Nb3WRh4Ni8 (I4/mmm)

Nb3WRh4Ni8 was modelled from TaRhNi2 (P4/mmm) by replacing Ta by W, then replacing 75% of the W by Nb in an ordered pattern.

The geometry is from r2SCAN (our DFT code, 500 eV cutoff) under symmetry constraints. Values from the hybrid HSE06 (our DFT code) and PBEsol (our DFT code) follow a separate relaxation.

Computing times, on virtual CPUs of a shared AMD EPYC server
Method | k-points | One run
r2SCAN (our DFT code) | 6×6×6 | 1.7 min on 1 CPU
r2SCAN (VASP) | 6×6×6 | not given
PBEsol (our DFT code) | 6×6×6 | 67 s on 1 CPU
r2SCAN (our DFT code, second run) | 6×6×6 | 2.2 min on 2 CPUs
HSE06 (our DFT code) | 6×6×6 | 82 s on 12 CPUs
One run is the wall time to compute the 16-atom cell from scratch, at fixed geometry with those k-points, plus any analysis of its bands, orbitals and charges, which differs between methods.

The properties listed below are for a state with no moment on Ni. HSE06 tends to make a metal's bands too wide and its moments too large, so a GGA is often nearer to measurement. The density of states is a broadened average over interpolated bands, and can be 20% or more from the value at the Fermi level itself.

Property | Method and value
Formation energy (eV/atom) | r2SCAN gives −0.273, HSE06 gives −0.268, PBEsol gives −0.304
Volume per atom (Å³) | r2SCAN gives 12.82, HSE06 gives 12.68, PBEsol gives 12.66
Bulk modulus (GPa) | PBEsol gives 255
Density of states within 0.4 eV of E_F (states/eV per atom) | r2SCAN gives 0.79, HSE06 gives 0.57, PBEsol gives 0.82

It has no band gap in r2SCAN, and the states at the Fermi level are mainly Ni d and Nb d. It has none in HSE06 either.

At 0 K, PBEsol finds no imaginary vibration at the zone centre. Its r2SCAN energy of mixing from WRhNi2 and NbRhNi2 in the P4/mmm structure is +4 meV/atom.

The crystal is tetragonal (I4/mmm). Its primitive cell in extended XYZ format, in Å:
16
Lattice="-3.6888 -3.6888 -3.7695 3.6888 3.6888 -3.7695 3.6888 -3.6888 3.7695" pbc="T T T"
Ni 3.689 -1.865 -1.871
Ni 0 -1.824 -1.898
Ni 0 -1.824 -5.641
Ni 3.689 -1.865 1.871
Ni 1.824 0 -5.641
Ni 1.865 -3.689 -1.871
Ni 1.865 -3.689 1.871
Ni 1.824 0 -1.898
Rh -1.834 -1.834 -3.77
Rh 1.834 -1.834 -3.77
Rh 1.855 -1.855 0
Rh 1.834 1.834 -3.77
Nb 0 0 0
Nb 3.689 0 0
Nb 0 -3.689 0
W 0 0 -3.77